Relaxed structures: Ta2Nb2MoC5

In Ta2Nb2MoC5, every Ta atom was replaced by Ti, V or Hf. Each began in the structure of Ta2Nb2MoC5, and the atoms and the lattice relaxed within its symmetry.

Ta2Nb2MoC5 (R-3m), unstable to distortion according to a learned potential, relaxed in r2SCAN+rVV10 (VASP):
{"group": "R-3m", "cell": {"a": 3.143, "c": 38.522}, "sites": [["C", "3a", 0, 0, 0], ["C", "6c", 0, 0, 0.199], ["C", "6c", 0, 0, 0.4003], ["Mo", "3b", 0, 0, 0.5], ["Nb", "6c", 0, 0, 0.1008], ["Ta", "6c", 0, 0, 0.2996]]}

Ta2Nb2MoC5 (R-3m), unstable to distortion according to a learned potential, relaxed in LDA (SIESTA):
{"group": "R-3m", "cell": {"a": 3.113, "c": 38.134}, "sites": [["C", "3a", 0, 0, 0], ["C", "6c", 0, 0, 0.1989], ["C", "6c", 0, 0, 0.4001], ["Mo", "3b", 0, 0, 0.5], ["Nb", "6c", 0, 0, 0.1007], ["Ta", "6c", 0, 0, 0.2997]]}

Ti2Nb2MoC5 (R-3m), unstable to distortion according to a learned potential, relaxed in r2SCAN+rVV10 (VASP):
{"group": "R-3m", "cell": {"a": 3.112, "c": 37.953}, "sites": [["C", "3a", 0, 0, 0], ["C", "6c", 0, 0, 0.1998], ["C", "6c", 0, 0, 0.3989], ["Mo", "3b", 0, 0, 0.5], ["Nb", "6c", 0, 0, 0.0995], ["Ti", "6c", 0, 0, 0.3011]]}

Ti2Nb2MoC5 (R-3m), unstable to distortion according to a learned potential, relaxed in LDA (SIESTA):
{"group": "R-3m", "cell": {"a": 3.08, "c": 37.573}, "sites": [["C", "3a", 0, 0, 0], ["C", "6c", 0, 0, 0.1997], ["C", "6c", 0, 0, 0.3985], ["Mo", "3b", 0, 0, 0.5], ["Nb", "6c", 0, 0, 0.0992], ["Ti", "6c", 0, 0, 0.3012]]}

V2Nb2MoC5 (R-3m), unstable to distortion according to a learned potential, relaxed in r2SCAN+rVV10 (VASP):
{"group": "R-3m", "cell": {"a": 3.066, "c": 37.326}, "sites": [["C", "3a", 0, 0, 0], ["C", "6c", 0, 0, 0.2008], ["C", "6c", 0, 0, 0.3955], ["Mo", "3b", 0, 0, 0.5], ["Nb", "6c", 0, 0, 0.0973], ["V", "6c", 0, 0, 0.3023]]}

V2Nb2MoC5 (R-3m), unstable to distortion according to a learned potential, relaxed in LDA (SIESTA):
{"group": "R-3m", "cell": {"a": 3.038, "c": 36.996}, "sites": [["C", "3a", 0, 0, 0], ["C", "6c", 0, 0, 0.2007], ["C", "6c", 0, 0, 0.3952], ["Mo", "3b", 0, 0, 0.5], ["Nb", "6c", 0, 0, 0.0971], ["V", "6c", 0, 0, 0.3022]]}

Hf2Nb2MoC5 (R-3m), relaxed in r2SCAN+rVV10 (VASP):
{"group": "R-3m", "cell": {"a": 3.194, "c": 38.894}, "sites": [["C", "3a", 0, 0, 0], ["C", "6c", 0, 0, 0.1981], ["C", "6c", 0, 0, 0.4031], ["Hf", "6c", 0, 0, 0.2989], ["Mo", "3b", 0, 0, 0.5], ["Nb", "6c", 0, 0, 0.1028]]}

Hf2Nb2MoC5 (R-3m), relaxed in LDA (SIESTA):
{"group": "R-3m", "cell": {"a": 3.163, "c": 38.529}, "sites": [["C", "3a", 0, 0, 0], ["C", "6c", 0, 0, 0.198], ["C", "6c", 0, 0, 0.403], ["Hf", "6c", 0, 0, 0.2989], ["Mo", "3b", 0, 0, 0.5], ["Nb", "6c", 0, 0, 0.1027]]}

Hf2Nb2MoC5 (R-3m), held on the lattice of Ta2Nb2MoC5, relaxed in PBE (VASP):
{"group": "R-3m", "cell": {"a": 3.152, "c": 38.613}, "sites": [["C", "3a", 0, 0, 0], ["C", "6c", 0, 0, 0.198], ["C", "6c", 0, 0, 0.4032], ["Hf", "6c", 0, 0, 0.2988], ["Mo", "3b", 0, 0, 0.5], ["Nb", "6c", 0, 0, 0.1028]]}

Hf2Nb2MoC5 (R-3m), held on the lattice of Ta2Nb2MoC5, relaxed in r2SCAN+rVV10 (VASP):
{"group": "R-3m", "cell": {"a": 3.143, "c": 38.523}, "sites": [["C", "3a", 0, 0, 0], ["C", "6c", 0, 0, 0.1981], ["C", "6c", 0, 0, 0.403], ["Hf", "6c", 0, 0, 0.2989], ["Mo", "3b", 0, 0, 0.5], ["Nb", "6c", 0, 0, 0.1027]]}

Hf2Nb2MoC5 (R-3m), held on the lattice of Ta2Nb2MoC5, relaxed in LDA (SIESTA):
{"group": "R-3m", "cell": {"a": 3.113, "c": 38.142}, "sites": [["C", "3a", 0, 0, 0], ["C", "6c", 0, 0, 0.198], ["C", "6c", 0, 0, 0.4029], ["Hf", "6c", 0, 0, 0.2989], ["Mo", "3b", 0, 0, 0.5], ["Nb", "6c", 0, 0, 0.1026]]}
